Computed properties of Sr3ZnS4 (P4/mmm)

This crystal was modelled from Sr3CaS4 (P4/mmm) by replacing Ca by Zn.

GPAW relaxed the cell in PBEsol, with GPAW's PBE PAW data sets, plane waves to 550 eV, Gaussian smearing of 0.02 eV. That geometry also served for G0W0@r2SCAN (VASP). A copy was also relaxed with the machine-learned potential PET-OMat-S+D3(BJ).

Computing times, on virtual CPUs of a shared Intel Xeon server
Method | k-points | One run
PBEsol (GPAW) | 6×6×2 | 2.6 min on 2 CPUs
r2SCAN (VASP) | 6×6×2 | not given
mBEEF (VASP) | 6×6×2 | not given
HSE06 (VASP) | 3×3×1 | not given
DD-RSH-CAM (VASP) | 3×3×1 | not given
G0W0@r2SCAN (VASP) | 4×4×1 | not given
evGW0@r2SCAN (VASP) | 4×4×1 | not given
PET-OMat-S+D3(BJ) | n/a | under 1 s on 1 CPU
One run is the wall time to compute the 8-atom cell from scratch, at fixed geometry with those k-points, plus any analysis of its bands, orbitals and charges, which differs between methods. One run of DD-RSH-CAM (VASP) leaves out the run for its permittivity.

A machine-learned potential finds that this structure, once disturbed, distorts and gains at least 118 meV per atom. The G0W0@r2SCAN gap is rough, as its basis and k-mesh aren't fully converged. The formation energy's elemental references include the S8 molecule.

Method | Band gap (eV) | Formation energy (eV/atom) | Volume per atom (Å³) | Bulk modulus (GPa)
PBEsol | 1.36 | −1.649 | 24.45 | 55
G0W0@r2SCAN | 2.63 | n/a | n/a | n/a
PET-OMat-S+D3(BJ) | n/a | −1.755 | 24.64 | 54

In PBEsol the gap is indirect; the valence edge is mainly S p; the conduction edge is mainly Zn s and S s. The self-consistent evGW0@r2SCAN in the program VASP gives a band gap of 2.77 eV.

At 0 K, PBEsol finds it unstable, with imaginary vibration at the zone centre (down to 167i cm⁻¹).

The crystal is tetragonal (P4/mmm). Its primitive cell in extended XYZ format, in Å:
8
Lattice="4.1425 0 0 0 4.1425 0 0 0 11.3965" pbc="T T T"
S 2.071 2.071 0
S 2.071 2.071 5.698
S 0 0 3.128
S 0 0 8.268
Zn 0 0 5.698
Sr 0 0 0
Sr 2.071 2.071 2.982
Sr 2.071 2.071 8.415